Relaxed structures: H4SnN2F2

Sheets with different numbers of (001) layers were taken from layered H4SnN2F2, stacked as in the bulk. Each sheet stands free in vacuum, and its atoms and in-plane lattice relaxed.

H4SnN2F2 (C2/m), relaxed in r2SCAN+D3(BJ) (VASP):
{"group": "C2/m", "cell": {"a": 10.645, "b": 3.263, "c": 4.973, "beta": 107.49}, "sites": [["F", "4i", 0.1204, 0, 0.7538], ["H", "4i", 0.1133, 0.5, 0.4439], ["H", "4i", 0.207, 0.5, 0.2313], ["N", "4i", 0.1115, 0.5, 0.2376], ["Sn", "2a", 0, 0, 0]]}

H4SnN2F2 (C2/m), relaxed in rev-vdW-DF2 (Quantum ESPRESSO):
{"group": "C2/m", "cell": {"a": 10.724, "b": 3.288, "c": 5.037, "beta": 105.49}, "sites": [["F", "4i", 0.1208, 0, 0.7493], ["H", "4i", 0.1095, 0.5, 0.4342], ["H", "4i", 0.2044, 0.5, 0.2199], ["N", "4i", 0.1092, 0.5, 0.2297], ["Sn", "2a", 0, 0, 0]]}

A sheet of H4SnN2F2 (C2/m), 1 layer, relaxed in r2SCAN+D3(BJ) (VASP):
9
Lattice="5.4344 -0.0469 0 -0.961 3.133 0 0 0 17.2249" pbc="T T F"
H -0.04 1.702 6.531
H 1.298 2.112 7.429
F 2.974 2.626 7.368
N 0.315 1.811 7.477
Sn 0 0 8.612
N 4.158 1.275 9.748
H 3.175 0.974 9.795
F 1.499 0.46 9.857
H 4.513 1.384 10.694

A sheet of H4SnN2F2 (C2/m), 1 layer, relaxed in rev-vdW-DF2 (Quantum ESPRESSO):
9
Lattice="5.474 -0.0496 0 -0.9693 3.1601 0 0 0 17.2249" pbc="T T F"
H -0.028 1.72 6.529
F 3.014 2.653 7.338
H 1.32 2.134 7.44
N 0.328 1.829 7.484
Sn 0 0 8.612
N 4.176 1.281 9.741
H 3.185 0.977 9.785
F 1.491 0.457 9.887
H 4.532 1.39 10.696

A sheet of H4SnN2F2 (C2/m), 2 layers, relaxed in r2SCAN+D3(BJ) (VASP):
18
Lattice="5.4953 -0.024 0 -0.9586 3.1251 0 0 0 22.0544" pbc="T T F"
H -0.054 1.693 6.531
H 1.274 2.1 7.442
F 2.989 2.626 7.386
N 0.291 1.799 7.481
Sn 4.498 3.089 8.619
H 3.207 0.984 9.718
N 4.189 1.285 9.741
F 1.516 0.465 9.816
H 4.468 1.371 10.718
H 1.366 2.129 11.336
F 4.319 3.034 12.239
N 1.646 2.214 12.313
H 2.628 2.516 12.337
Sn 1.337 0.41 13.435
H 4.561 1.399 14.612
N 0.048 1.724 14.573
F 2.846 0.873 14.668
H 0.394 1.83 15.524

A sheet of H4SnN2F2 (C2/m), 2 layers, relaxed in rev-vdW-DF2 (Quantum ESPRESSO):
18
Lattice="5.5396 -0.0248 0 -0.9667 3.1515 0 0 0 22.0544" pbc="T T F"
H 0.014 1.728 6.496
F 3.087 2.671 7.325
H 1.351 2.138 7.421
N 0.36 1.834 7.455
Sn 0.016 0.005 8.586
H 3.272 1.004 9.659
N 4.262 1.307 9.699
F 1.565 0.48 9.816
H 4.528 1.389 10.69
H 1.354 2.139 11.364
F 4.317 3.048 12.239
N 1.619 2.221 12.355
H 2.609 2.524 12.395
Sn 1.292 0.396 13.468
H 4.53 1.39 14.634
N -0.018 1.718 14.599
F 2.794 0.857 14.73
H 0.328 1.825 15.558
